Relaxed structures: MnFe2PtPd2

In MnFe2PtPd2, a fraction x of the Mn atoms was replaced by Cr. Every composition used one cell of 12 atoms with 2 of these sites, and the atoms and the lattice relaxed.

MnFe2PtPd2 (P-1), spin-polarized, relaxed in PBEsol (Quantum ESPRESSO):
{"group": "P-1", "cell": {"a": 3.861, "b": 4.566, "c": 5.301, "alpha": 104.21, "beta": 90.0, "gamma": 114.99}, "sites": [["Fe", "2i", 0.324, 0.6477, 0.649], ["Mn", "1a", 0, 0, 0], ["Pd", "2i", 0.3377, 0.6755, 0.1607], ["Pt", "1b", 0, 0, 0.5]]}

CrFe2PtPd2 (C2/m), spin-polarized, relaxed in PBEsol (Quantum ESPRESSO):
{"group": "C2/m", "cell": {"a": 8.33, "b": 3.831, "c": 5.288, "beta": 106.68}, "sites": [["Cr", "2a", 0, 0, 0], ["Fe", "4i", 0.1764, 0.5, 0.3521], ["Pd", "4i", 0.1618, 0.5, 0.842], ["Pt", "2c", 0, 0, 0.5]]}
